Relaxed structures from a DFT study of interstitial Mn in Ga2O3 (C2/m)

They can include metastable forms and reference structures, such as a clean host or a free molecule. Learned potentials proposed many of the starting structures, and made any amorphous part.

A periodic cell (Ga32MnO48, charge +3, atomic moments summing to 3.9 μB), relaxed in r2SCAN:
81
Lattice="7.5168 1.5199 -5.6385 -6.1282 7.5993 -0.0024 4.7396 7.5993 5.6432" pbc="T T T"
O 3.378 6.082 -5.266
Ga 5.294 3.073 -4.692
Ga 5.266 6.075 -4.568
O 7.159 3.039 -4.234
O 1.028 7.599 -4.237
Ga 8.124 4.588 -3.979
Ga 2.011 6.064 -3.989
Ga 2.026 9.12 -3.965
O 4.787 1.511 -3.655
O 4.938 4.522 -3.422
O 4.889 7.58 -3.405
O 2.642 3.04 -2.15
O 2.499 6.092 -2.211
O 8.594 7.63 -2.228
O 2.52 9.118 -2.188
O 2.486 12.152 -2.21
Ga -1.137 9.102 -1.93
Ga 5.468 7.539 -1.685
Ga 5.488 10.666 -1.745
Ga 5.364 4.495 -1.636
Ga -0.763 6.13 -1.637
O 0.28 4.623 -1.397
O 6.384 12.206 -1.369
O 6.386 5.998 -1.343
O 0.131 7.773 -1.268
O 6.345 9.108 -1.284
O 0.132 10.456 -1.262
Ga 8.287 6.081 -1.079
Ga 2.216 7.587 -1.091
Ga 2.238 10.658 -1.084
Ga 2.128 1.535 -0.983
Ga 2.176 4.582 -1.029
Ga 8.258 9.095 -1.002
O 4.121 7.587 -0.359
O 10.192 9.12 -0.42
O 4.133 10.663 -0.378
O 4.048 13.658 -0.37
O 4.035 4.595 -0.32
O -2.08 6.082 -0.32
O -2.099 9.136 -0.332
O 1.988 6.179 0.35
O 8.135 7.543 0.315
Mn -0.003 9.146 0.293
O 2.047 9.13 0.329
O 8.133 10.68 0.334
O 1.957 3.079 0.364
O -4.163 7.603 0.36
O 1.995 12.083 0.367
Ga 4.308 9.137 0.753
Ga 3.908 15.158 0.95
Ga 3.89 6.1 1.031
Ga 3.874 12.174 1.04
Ga -2.336 7.571 1.108
Ga -2.349 10.712 1.121
O -0.346 4.608 1.364
O 5.787 6.106 1.442
O -0.398 7.708 1.409
O -0.415 10.598 1.399
O 5.769 12.109 1.431
O 5.966 9.11 1.494
Ga 0.613 6.16 1.637
Ga 6.922 7.543 1.718
Ga 6.913 10.68 1.722
Ga 0.613 12.121 1.66
O 3.472 4.648 2.231
O 3.498 7.764 2.212
O -2.698 9.141 2.199
Ga 2.154 9.131 2.178
O 3.491 10.506 2.224
O 3.541 13.689 2.215
O 1.158 12.151 3.42
O 1.028 9.131 3.509
O 1.276 15.23 3.484
Ga 4.076 7.611 4.015
Ga 4.056 10.701 4.031
Ga -2.122 12.193 3.979
O 5.017 9.157 4.277
O -1.088 13.695 4.251
Ga 0.747 10.694 4.635
Ga 0.815 13.672 4.599
O 2.678 10.662 5.272

A periodic cell (Ga32MnO48, charge +5, atomic moments summing to 2 μB), relaxed in r2SCAN:
81
Lattice="7.5168 1.5199 -5.6385 -6.1282 7.5993 -0.0024 4.7396 7.5993 5.6432" pbc="T T T"
O 3.417 6.116 -5.299
Ga 1.504 8.983 -5.182
Ga 5.199 6.183 -4.458
Ga 5.213 3.054 -4.444
O 7.342 3.087 -4.252
O 0.996 7.593 -4.133
Ga 2.072 6.122 -3.977
Mn 2.984 10.68 -3.535
O 4.913 1.525 -3.354
O 4.896 4.596 -3.38
O 4.889 7.717 -3.385
O 2.66 9.39 -2.378
O 2.671 11.947 -2.312
O 2.56 3.023 -2.156
O 2.556 6.098 -2.208
O 8.842 7.631 -2.128
Ga 5.511 4.576 -1.651
Ga 5.493 7.618 -1.66
Ga -0.664 5.995 -1.577
Ga -0.67 9.084 -1.598
Ga 5.507 10.671 -1.576
O 0.324 10.62 -1.385
O 6.467 12.199 -1.357
O 6.496 6.098 -1.346
O 0.311 7.546 -1.332
O 6.481 9.145 -1.35
O 0.262 4.358 -1.197
Ga 2.265 1.507 -1.05
Ga 2.306 4.583 -1.12
Ga 8.376 6.123 -1.01
Ga 2.174 7.495 -0.958
Ga 8.354 9.124 -0.97
Ga 2.154 10.682 -0.881
O 4.09 7.587 -0.424
O 4.116 10.621 -0.366
O 4.128 4.521 -0.349
O -2.054 6.118 -0.312
O -2.002 9.12 -0.265
O 4.099 13.649 -0.324
O -1.858 3.04 -0.226
O 10.409 9.144 -0.222
O 2.033 5.961 0.349
O 2.038 9.082 0.257
O 2.043 12.201 0.326
O 8.198 7.629 0.41
O 8.181 10.652 0.381
O 1.966 2.871 0.514
Ga 0.12 3.284 0.531
O -4.174 7.845 0.527
Ga 3.981 9.089 0.908
Ga 3.959 6.028 1.009
Ga -2.093 7.588 1.038
Ga -2.099 10.691 1.049
Ga 3.962 12.163 1.028
Ga 3.839 15.124 1.225
O 5.829 9.113 1.422
O -0.22 10.59 1.417
O 5.841 12.162 1.439
O -0.415 4.672 1.536
O 5.843 6.07 1.453
O -0.227 7.609 1.487
Ga 6.827 7.599 1.697
Ga 0.828 9.097 1.726
Ga 6.82 10.638 1.7
Ga 0.729 12.147 1.673
Ga 0.772 6.059 1.751
O 3.462 7.587 2.039
O 3.474 10.591 2.063
O 3.65 4.566 2.236
O -2.65 9.155 2.27
O 3.545 13.576 2.307
O 1.262 12.086 3.445
O 1.381 9.115 3.512
O 1.185 15.184 3.486
Ga 3.826 7.621 3.76
Ga 3.852 10.53 3.787
Ga -2.074 12.201 4.021
O 4.944 9.066 4.309
O -1.118 13.829 4.425
Ga 0.915 13.603 4.494
Ga 0.819 10.627 4.649

A periodic cell (Ga32MnO48, charge +7), relaxed in r2SCAN:
81
Lattice="7.5168 1.5199 -5.6385 -6.1282 7.5993 -0.0024 4.7396 7.5993 5.6432" pbc="T T T"
Ga 5.352 3.034 -4.672
Ga 5.331 6.024 -4.702
O 1.153 7.455 -4.407
O 7.214 3.005 -4.264
Ga 2.105 9.074 -4.044
Ga 2.406 6.087 -3.763
O 4.8 7.531 -3.572
O 4.867 1.603 -3.464
O 4.735 4.542 -3.546
O 4.752 10.893 -3.138
O 8.761 7.47 -2.254
O 2.5 9.154 -2.243
O 2.681 12.146 -2.238
Mn 4.555 12.16 -2.143
O 2.662 3.077 -2.036
O 2.719 6.114 -2.03
Ga 5.32 4.6 -1.781
Ga 5.352 7.647 -1.812
Ga -0.644 6.064 -1.749
Ga -0.688 9.125 -1.721
O 6.529 9.043 -1.587
O 6.346 6.097 -1.513
O 0.311 7.606 -1.452
O 0.341 4.554 -1.415
O 0.207 10.7 -1.399
O 6.207 12.109 -1.407
Ga 8.449 9.023 -1.194
Ga 2.177 1.467 -1.064
Ga 8.187 6.112 -1.008
Ga 2.186 7.673 -1.018
Ga 2.085 10.601 -1.022
Ga 2.174 4.611 -0.922
O -2.046 5.981 -0.488
Ga 5.99 10.36 -0.483
O 4.16 10.85 -0.519
O 4.166 13.427 -0.514
O 4.116 7.775 -0.373
Ga 6.011 13.817 -0.385
O 4.129 4.637 -0.276
O -2.004 9.033 -0.35
O 10.238 9.082 -0.348
O 7.962 10.655 0.183
O 7.999 13.64 0.179
O -4.058 7.626 0.311
O 8.178 7.585 0.296
O 1.972 12.157 0.263
O 2.121 3.05 0.449
O 2.072 6.097 0.414
O 1.993 9.172 0.355
Ga -2.085 10.609 0.683
Ga -2.186 7.399 0.832
Ga 3.994 6.271 0.876
Ga 3.854 12.18 1.044
Ga 3.832 15.286 1.133
Ga 3.814 9.113 1.157
O 5.882 9.342 1.224
O -0.316 4.523 1.34
O 5.82 6.143 1.325
O -0.368 7.555 1.334
O 5.974 12.26 1.325
O -0.412 10.628 1.459
Ga 0.654 3.009 1.584
Ga 0.676 6.055 1.647
Ga 6.803 7.695 1.569
Ga 0.604 9.085 1.639
Ga 0.623 12.176 1.576
Ga 7.063 10.788 1.861
O 3.559 13.706 2.132
O 3.577 7.583 2.202
O 3.59 10.678 2.165
O -2.751 11.937 2.573
O 1.203 12.1 3.314
O 1.21 15.264 3.321
O 1.232 9.076 3.356
Ga 4.098 10.626 3.942
Ga 4.07 7.529 3.967
O -1.009 13.636 4.122
O 5.046 9.089 4.227
Ga 0.896 13.691 4.349
Ga 0.969 10.601 4.441
O 2.725 10.601 5.252

A periodic cell (Ga32MnO48, charge +7, atomic moments summing to 1.9 μB), relaxed in r2SCAN:
81
Lattice="7.5168 1.5199 -5.6385 -6.1282 7.5993 -0.0024 4.7396 7.5993 5.6432" pbc="T T T"
O 3.416 6.122 -5.301
Ga 1.487 8.995 -5.222
Ga 5.202 6.177 -4.461
Ga 5.196 3.069 -4.439
O 7.381 3.08 -4.235
O 1.01 7.629 -4.108
Ga 2.073 6.143 -3.979
Mn 2.979 10.574 -3.499
O 4.889 4.606 -3.369
O 4.893 7.723 -3.388
O 4.918 1.547 -3.341
O 2.733 9.307 -2.474
O 2.741 11.881 -2.421
O 2.56 3.016 -2.184
O 2.535 6.086 -2.2
O 8.847 7.646 -2.109
Ga 5.487 7.628 -1.655
Ga 5.517 4.583 -1.648
Ga -0.676 5.972 -1.555
Ga -0.658 9.095 -1.596
Ga 5.495 10.684 -1.593
Ga 5.431 13.732 -1.594
O 6.485 9.163 -1.397
O 0.369 10.627 -1.418
O 6.501 6.111 -1.336
O 0.31 7.533 -1.296
O 6.458 12.207 -1.348
O 0.255 4.347 -1.197
Ga 2.269 1.519 -1.06
Ga 2.307 4.55 -1.12
Ga 8.352 9.156 -0.958
Ga 8.348 6.218 -0.908
Ga 2.18 7.449 -0.91
Ga 2.129 10.688 -0.814
O 4.139 4.515 -0.352
O 4.09 7.582 -0.422
O 4.063 10.637 -0.415
O -2.064 6.114 -0.302
O -1.989 9.112 -0.274
O 4.082 13.666 -0.307
O -1.847 3.032 -0.207
O 10.398 9.15 -0.213
O 2.032 9.071 0.244
O 2.031 12.223 0.322
O 2.039 5.935 0.357
O 8.191 7.667 0.443
O 8.174 10.665 0.375
O 1.986 2.876 0.475
Ga 0.141 3.281 0.532
O -4.182 7.88 0.555
Ga 3.972 9.086 0.907
Ga 3.964 6.021 1.001
Ga -2.09 7.587 1.018
Ga -2.114 10.678 1.032
Ga 3.95 12.187 1.046
Ga 3.849 15.159 1.249
O 5.843 6.071 1.439
O -0.201 7.589 1.445
O 5.82 9.125 1.382
O -0.223 10.576 1.405
O 5.834 12.182 1.403
O -0.407 4.653 1.564
Ga 6.807 7.615 1.718
Ga 0.838 9.098 1.738
Ga 6.807 10.65 1.683
Ga 0.711 12.138 1.682
Ga 0.794 6.026 1.769
O 3.45 7.58 2.025
O 3.48 10.597 2.05
O 3.66 4.561 2.246
O -2.654 9.133 2.248
O 3.549 13.599 2.324
O 1.273 12.079 3.439
O 1.402 9.124 3.511
O 1.172 15.179 3.5
Ga 3.791 7.615 3.751
Ga 3.843 10.514 3.787
O 4.934 9.044 4.315
O -1.127 13.833 4.427
Ga 0.907 13.588 4.488
Ga 0.821 10.632 4.657

A periodic cell (Ga32MnO48, charge +2, atomic moments summing to 4.7 μB), relaxed in r2SCAN:
81
Lattice="7.5168 1.5199 -5.6385 -6.1282 7.5993 -0.0024 4.7396 7.5993 5.6432" pbc="T T T"
O 3.366 6.064 -5.286
Ga 5.286 3.055 -4.674
Ga 5.256 6.056 -4.586
O 1.038 7.606 -4.262
O 7.166 3.019 -4.244
Ga 8.148 4.55 -3.974
Ga 2.016 6.072 -3.992
Ga 2.055 9.114 -3.974
O 4.813 1.513 -3.58
O 4.907 4.52 -3.441
O 4.798 7.538 -3.418
O 2.601 3.062 -2.16
O 2.501 6.091 -2.219
O 8.622 7.611 -2.205
O 2.522 9.125 -2.193
O 2.522 12.158 -2.209
Ga -0.882 9.121 -1.863
Ga 5.473 10.666 -1.762
Ga 5.359 4.521 -1.657
Ga -0.769 6.113 -1.652
Ga 5.44 7.547 -1.721
O 0.274 4.611 -1.389
O 6.387 6.025 -1.364
O 6.367 12.201 -1.35
O 0.201 7.678 -1.334
O 6.323 9.106 -1.278
O 0.208 10.563 -1.326
Ga 8.29 6.078 -1.067
Ga 2.173 7.59 -1.095
Ga 2.189 10.667 -1.082
Ga 2.202 1.533 -1.014
Ga 2.168 4.591 -1.038
Ga 8.249 9.085 -1.015
O 4.104 7.586 -0.377
O -2.034 9.135 -0.363
O 10.189 9.126 -0.411
O 4.12 10.683 -0.391
O 4.05 13.674 -0.361
O 4.024 4.622 -0.346
O -2.089 6.046 -0.339
O -4.142 7.599 0.349
O 8.134 7.568 0.33
O 2.079 9.14 0.336
O 8.128 10.663 0.325
O 1.972 3.066 0.358
O 1.981 6.167 0.355
O 1.994 12.12 0.371
Mn 0.007 9.145 0.572
Ga 4.288 9.143 0.711
Ga 3.872 6.107 1.024
Ga 3.874 12.183 1.027
Ga 3.898 15.174 0.981
Ga -2.323 7.535 1.094
Ga -2.345 10.74 1.104
O -0.356 4.54 1.368
O 5.764 6.167 1.427
O 5.764 12.123 1.428
O -0.481 7.502 1.488
O 5.939 9.141 1.482
O -0.497 10.793 1.467
Ga 0.616 6.079 1.657
Ga 6.903 7.586 1.715
Ga 6.907 10.696 1.713
Ga 0.607 12.199 1.662
O 3.4 4.677 2.23
O 3.505 7.763 2.229
O -2.683 9.136 2.175
Ga 2.196 9.137 2.194
O 3.504 10.518 2.236
O 3.528 13.682 2.204
O 1.174 12.16 3.418
O 1.002 9.123 3.478
O 1.226 15.207 3.477
Ga 4.09 7.605 4.032
Ga 4.081 10.677 4.044
Ga -2.143 12.185 3.961
O -1.095 13.676 4.245
O 5.05 9.141 4.29
Ga 0.741 10.691 4.611
Ga 0.81 13.665 4.592
O 2.672 10.632 5.255

A periodic cell (Ga32MnO48, charge +4, atomic moments summing to 2.9 μB), relaxed in r2SCAN:
81
Lattice="7.5168 1.5199 -5.6385 -6.1282 7.5993 -0.0024 4.7396 7.5993 5.6432" pbc="T T T"
O 3.382 6.089 -5.272
Ga 5.307 3.073 -4.725
Ga 5.267 6.07 -4.567
O 7.164 3.037 -4.254
O 1.038 7.588 -4.244
Ga 8.115 4.587 -3.982
Ga 2.015 6.049 -3.993
Ga 2.016 9.117 -3.961
O 4.78 1.505 -3.712
O 4.929 4.515 -3.436
O 4.899 7.576 -3.385
O 2.513 6.084 -2.213
O 8.572 7.637 -2.24
O 2.502 9.119 -2.175
O 2.481 12.151 -2.216
O 2.745 2.997 -2.109
Ga -1.27 9.09 -1.984
Ga 5.453 7.541 -1.653
Ga 5.466 10.666 -1.698
Ga 5.341 4.492 -1.646
Ga -0.767 6.121 -1.637
O 0.3 4.616 -1.411
O 6.379 12.207 -1.374
O 6.367 5.991 -1.338
O 0.085 7.799 -1.29
O 0.079 10.427 -1.299
O 6.33 9.109 -1.244
Ga 8.278 6.083 -1.09
Ga 2.191 7.579 -1.107
Ga 2.204 10.664 -1.094
Ga 2.086 1.537 -0.956
Ga 2.194 4.584 -1.018
Ga 8.254 9.098 -1.006
O 10.195 9.115 -0.446
O 4.057 13.643 -0.376
O 4.041 4.603 -0.296
O -2.073 6.08 -0.304
O 4.084 7.636 -0.334
O 4.094 10.614 -0.345
O -1.954 9.137 -0.235
Mn -0.084 9.145 0.217
O 1.984 6.186 0.34
O 8.148 7.527 0.3
O 1.763 9.136 0.331
O 8.143 10.687 0.321
O 1.977 3.056 0.369
O -4.145 7.634 0.368
O 1.992 12.073 0.353
Ga 4.408 9.137 0.821
Ga 3.922 15.145 0.926
Ga 3.899 6.118 1.028
Ga 3.882 12.165 1.033
Ga -2.346 7.563 1.158
Ga -2.357 10.729 1.175
O -0.341 4.609 1.348
O -0.388 10.564 1.343
O -0.383 7.74 1.36
O 5.789 12.077 1.447
O 5.805 6.127 1.457
Ga 0.613 6.162 1.626
O 6.045 9.105 1.563
Ga 0.62 12.127 1.642
Ga 6.991 7.528 1.746
Ga 6.984 10.685 1.754
O 3.494 4.672 2.246
O 3.492 7.795 2.179
O -2.69 9.145 2.231
Ga 2.124 9.139 2.156
O 3.485 10.484 2.199
O 3.541 13.677 2.211
O 1.151 12.152 3.407
O 1.01 9.129 3.498
O 1.382 15.276 3.521
Ga 4.069 7.619 3.99
Ga 4.047 10.71 4.014
Ga -2.096 12.214 3.998
O -1.062 13.726 4.242
O 5.01 9.166 4.254
Ga 0.745 10.689 4.626
Ga 0.836 13.669 4.61
O 2.679 10.667 5.256

A periodic cell (Ga32MnO48, charge +6, atomic moments summing to 1 μB), relaxed in r2SCAN:
81
Lattice="7.5168 1.5199 -5.6385 -6.1282 7.5993 -0.0024 4.7396 7.5993 5.6432" pbc="T T T"
O 3.417 6.122 -5.302
Ga 1.493 8.995 -5.231
Ga 5.205 6.178 -4.463
Ga 5.201 3.068 -4.442
O 7.376 3.077 -4.241
O 1.015 7.622 -4.132
Ga 2.072 6.134 -3.975
Mn 2.981 10.576 -3.506
O 4.897 4.605 -3.373
O 4.896 7.725 -3.388
O 4.922 1.55 -3.34
O 2.735 9.303 -2.483
O 2.74 11.88 -2.426
O 2.562 3.015 -2.177
O 2.552 6.087 -2.206
O 8.844 7.649 -2.102
Ga 5.48 7.625 -1.651
Ga 5.518 4.586 -1.65
Ga -0.663 5.988 -1.567
Ga -0.644 9.092 -1.593
Ga 5.495 10.677 -1.592
Ga 5.427 13.724 -1.614
O 0.374 10.633 -1.427
O 6.454 12.201 -1.365
O 6.502 6.113 -1.343
O 0.315 7.541 -1.329
O 6.468 9.156 -1.341
O 0.257 4.348 -1.202
Ga 2.277 1.516 -1.057
Ga 2.312 4.561 -1.131
Ga 8.344 9.155 -0.96
Ga 8.348 6.221 -0.908
Ga 2.161 7.443 -0.919
Ga 2.132 10.688 -0.814
O 4.14 4.513 -0.354
O 4.082 7.581 -0.418
O 4.062 10.631 -0.412
O -2.055 6.115 -0.305
O -1.981 9.118 -0.272
O 4.084 13.659 -0.314
O -1.844 3.033 -0.208
O 10.398 9.151 -0.213
O 2.028 9.073 0.243
O 2.03 12.224 0.32
O 2.034 5.936 0.356
O 8.193 7.668 0.448
O 8.172 10.666 0.38
O 1.982 2.863 0.479
Ga 0.142 3.282 0.531
O -4.177 7.874 0.545
Ga 3.97 9.08 0.907
Ga 3.962 6.015 1.011
Ga -2.059 7.59 1.021
Ga -2.113 10.685 1.043
Ga 3.956 12.192 1.051
Ga 3.851 15.157 1.257
O 5.812 9.123 1.413
O -0.218 10.584 1.395
O 5.833 12.176 1.419
O 5.84 6.075 1.457
O -0.208 7.597 1.491
O -0.403 4.658 1.558
Ga 6.806 7.611 1.72
Ga 0.827 9.094 1.737
Ga 6.804 10.648 1.689
Ga 0.71 12.146 1.684
Ga 0.786 6.045 1.77
O 3.436 7.58 2.028
O 3.477 10.596 2.05
O 3.643 4.556 2.236
O -2.65 9.131 2.251
O 3.541 13.598 2.317
O 1.273 12.078 3.442
O 1.392 9.129 3.516
O 1.181 15.182 3.501
Ga 3.787 7.612 3.751
Ga 3.843 10.516 3.787
O 4.931 9.043 4.311
O -1.128 13.829 4.416
Ga 0.915 13.59 4.486
Ga 0.807 10.635 4.655

A periodic cell (Ga32MnO48, charge +3, atomic moments summing to 3.9 μB), relaxed in r2SCAN:
81
Lattice="7.5168 1.5199 -5.6385 -6.1282 7.5993 -0.0024 4.7396 7.5993 5.6432" pbc="T T T"
Ga 5.393 3.047 -4.599
Ga 5.283 6.055 -4.485
O 1.125 7.52 -4.312
O 7.283 2.996 -4.203
Ga 8.265 4.539 -3.955
Ga 2.163 9.059 -3.961
O 4.982 1.52 -3.423
O 4.958 4.514 -3.432
O 4.939 7.589 -3.378
Mn 1.018 6.083 -2.905
O 2.562 3.042 -2.173
O 8.809 7.547 -2.16
O 2.562 9.06 -2.175
O 2.692 12.193 -2.177
O 2.626 6.069 -2.137
Ga 5.471 4.515 -1.68
Ga -0.634 9.082 -1.663
Ga 5.466 7.603 -1.636
Ga 5.503 10.647 -1.628
Ga -0.941 6.009 -1.484
O 0.32 7.456 -1.478
O 0.331 4.619 -1.434
O 6.428 6.057 -1.368
O 6.491 9.116 -1.379
O 0.353 10.605 -1.345
O 6.367 12.302 -1.339
Ga 8.38 9.13 -1.054
Ga 2.263 10.616 -1.068
Ga 2.25 1.48 -1.046
Ga 8.272 6.066 -1.005
Ga 2.293 4.514 -0.936
Ga 2.294 7.613 -0.922
O 4.162 4.533 -0.37
O -1.978 9.061 -0.358
O 4.166 7.608 -0.308
O 10.255 9.109 -0.343
O 4.139 10.619 -0.339
O 4.242 13.652 -0.266
O -2.11 6.059 -0.192
Ga 6.374 13.631 0.189
O 8.205 13.626 0.206
O 2.058 2.984 0.335
O -4.08 7.559 0.337
O 8.227 10.664 0.317
O 2.064 6.088 0.372
O 8.197 7.544 0.378
O 2.089 9.113 0.376
O 2.075 12.176 0.362
Ga 3.989 6.092 0.992
Ga -2.139 10.566 0.965
Ga 3.886 12.044 1.039
Ga 3.889 15.276 1.025
Ga -2.196 7.586 1.136
Ga 4 9.097 1.101
O -0.269 4.536 1.392
O 5.856 6.076 1.418
O -0.258 7.564 1.355
O 5.914 9.175 1.387
O -0.274 10.63 1.424
O 5.882 12.221 1.394
Ga 0.722 9.096 1.647
Ga 0.742 6.047 1.702
Ga 6.831 7.617 1.672
Ga 6.967 10.686 1.68
Ga 0.715 12.152 1.655
O 3.462 4.528 1.989
O 3.635 7.559 2.227
O -2.519 9.129 2.238
O 3.625 10.61 2.245
O 3.815 13.656 2.265
O 1.209 9.113 3.415
O 1.362 12.194 3.377
O 1.253 15.152 3.429
Ga -2.458 12.096 3.704
Ga 4.078 7.531 3.996
Ga 4.158 10.588 4.005
O 5.091 9.037 4.276
O -1.163 13.479 4.292
Ga 1.016 10.64 4.512
Ga 0.851 13.668 4.555
O 2.818 10.633 5.301

A periodic cell (Ga32MnO48, charge +2, atomic moments summing to 4.7 μB), relaxed in r2SCAN:
81
Lattice="7.5168 1.5199 -5.6385 -6.1282 7.5993 -0.0024 4.7396 7.5993 5.6432" pbc="T T T"
O 3.42 6.089 -5.302
Ga 5.369 6.033 -4.759
Ga 5.322 3.073 -4.576
O 7.223 3.07 -4.259
O 1.059 7.603 -4.286
Ga 2.02 6.058 -4.078
Ga 8.245 4.57 -3.957
Ga 2.043 9.128 -4.036
O 5.165 7.601 -3.597
O 4.933 1.542 -3.471
O 4.999 4.636 -3.455
Ga 6.596 7.622 -2.387
O 2.503 6.128 -2.271
O 2.575 3.017 -2.223
O 8.547 7.599 -2.188
O 2.522 9.024 -2.215
O 2.596 12.127 -2.19
Mn 4.003 7.511 -2.117
Ga 5.467 4.603 -1.676
Ga -0.743 6.027 -1.744
Ga -0.769 9.176 -1.713
Ga 5.406 10.59 -1.673
O 0.286 4.539 -1.384
O 0.134 7.603 -1.355
O 0.296 10.646 -1.409
O 6.386 12.137 -1.402
O 6.475 6.105 -1.349
O 6.478 9.125 -1.348
Ga 2.164 1.5 -1.069
Ga 2.214 4.521 -1.113
Ga 2.189 10.625 -1.041
Ga 8.37 5.992 -0.94
Ga 8.368 9.216 -0.919
Ga 1.901 7.648 -0.847
O 4.102 4.572 -0.398
O -2.043 6.06 -0.421
O -2.055 9.135 -0.375
O 4.059 10.585 -0.373
O 4.094 13.668 -0.378
O 10.221 9.122 -0.344
O 3.968 7.619 -0.22
O 2.055 6.029 0.203
O 2.021 3.031 0.334
O -4.097 7.572 0.342
O 8.172 7.601 0.358
O 1.914 9.143 0.379
O 8.166 10.687 0.391
O 2.025 12.117 0.365
Ga -2.159 7.637 0.873
Ga 3.989 6.091 0.989
Ga -2.245 10.642 1.039
Ga 3.92 12.109 1.026
Ga 3.91 15.198 1.032
Ga 3.882 9.071 1.057
O 5.841 6.056 1.393
O 5.796 9.097 1.397
O -0.348 10.639 1.388
O 5.806 12.121 1.361
O -0.237 4.635 1.489
O -0.234 7.494 1.484
Ga 0.995 6.047 1.606
Ga 6.815 7.593 1.64
Ga 0.634 9.127 1.747
Ga 6.799 10.606 1.662
Ga 0.694 12.132 1.676
O 3.552 13.651 2.145
O 3.452 4.592 2.158
O 3.416 7.53 2.229
O -2.533 9.053 2.169
O 3.535 10.603 2.182
O 1.183 12.143 3.435
O 1.178 15.193 3.419
O 1.194 9.144 3.479
Ga 4.04 10.604 3.94
Ga -2.118 12.135 3.918
Ga 4.012 7.566 3.959
O -1.116 13.648 4.24
O 5.015 9.082 4.251
Ga 0.783 13.674 4.549
Ga 0.775 10.659 4.595
O 2.722 10.633 5.27

A periodic cell (Ga32MnO48, charge +2, atomic moments summing to 4.7 μB), relaxed in r2SCAN:
81
Lattice="7.5168 1.5199 -5.6385 -6.1282 7.5993 -0.0024 4.7396 7.5993 5.6432" pbc="T T T"
O 3.436 6.113 -5.243
Ga 5.21 3.053 -4.586
Ga 5.327 6.055 -4.577
O 7.093 3.103 -4.291
O 0.955 7.415 -4.285
Ga 1.642 9.054 -4.238
Ga 8.202 4.536 -3.979
Ga 2.077 5.986 -3.978
O 4.96 1.472 -3.456
O 4.872 4.577 -3.424
O 5.107 7.654 -3.394
Mn 3.872 9.201 -3.053
O 2.165 9.038 -2.299
O 2.585 2.986 -2.171
O 2.523 6.044 -2.203
O 2.575 12.049 -2.22
O 8.752 7.532 -2.148
Ga 5.377 4.522 -1.669
Ga -0.725 5.975 -1.704
Ga -0.7 9.071 -1.697
Ga 5.57 7.532 -1.555
Ga 5.603 10.671 -1.522
O 0.29 4.483 -1.374
O 6.466 5.98 -1.372
O 0.224 10.612 -1.357
O 0.193 7.511 -1.292
O 6.496 9.09 -1.312
O 6.482 12.223 -1.324
Ga 2.181 1.494 -0.996
Ga 2.198 4.508 -1.039
Ga 8.356 5.989 -1.042
Ga 2.107 7.506 -1.012
Ga 8.385 9.081 -1.022
Ga 2.1 10.619 -1.006
O 4.085 7.582 -0.424
O 4.093 10.555 -0.423
O 4.07 13.589 -0.35
O 4.085 4.525 -0.336
O -2.031 6.052 -0.335
O -2.019 9.072 -0.336
O 10.239 9.078 -0.324
O 2.056 6.013 0.344
O 2.046 9.082 0.3
O 2.061 2.966 0.4
O 8.129 7.545 0.372
O 8.133 10.621 0.368
O 2.028 12.092 0.352
O -4.18 7.587 0.5
Ga -1.813 7.561 0.828
Ga 3.935 6.04 1.031
Ga 3.933 9.07 1.003
Ga 3.904 12.087 1.047
Ga 3.817 15.094 1.049
Ga -2.154 10.638 1.051
O -0.285 4.553 1.403
O 5.828 6.065 1.386
O -0.093 7.574 1.446
O 5.821 9.066 1.403
O -0.252 10.615 1.399
O 5.807 12.075 1.38
Ga 0.81 6.004 1.719
Ga 6.834 7.566 1.727
Ga 0.817 9.147 1.712
Ga 6.821 10.578 1.709
Ga 0.711 12.156 1.683
O 3.57 4.53 2.217
O 3.515 7.561 2.16
O 3.533 10.562 2.186
O 3.466 13.583 2.207
O -2.33 9.071 2.251
O 1.235 9.111 3.489
O 1.192 12.17 3.454
O 1.172 15.176 3.511
Ga 3.988 7.578 3.925
Ga 4.012 10.577 3.968
Ga -2.109 12.169 3.992
O 5.013 9.066 4.298
O -1.117 13.691 4.307
Ga 0.857 10.658 4.606
Ga 0.791 13.649 4.626
O 2.694 10.649 5.302
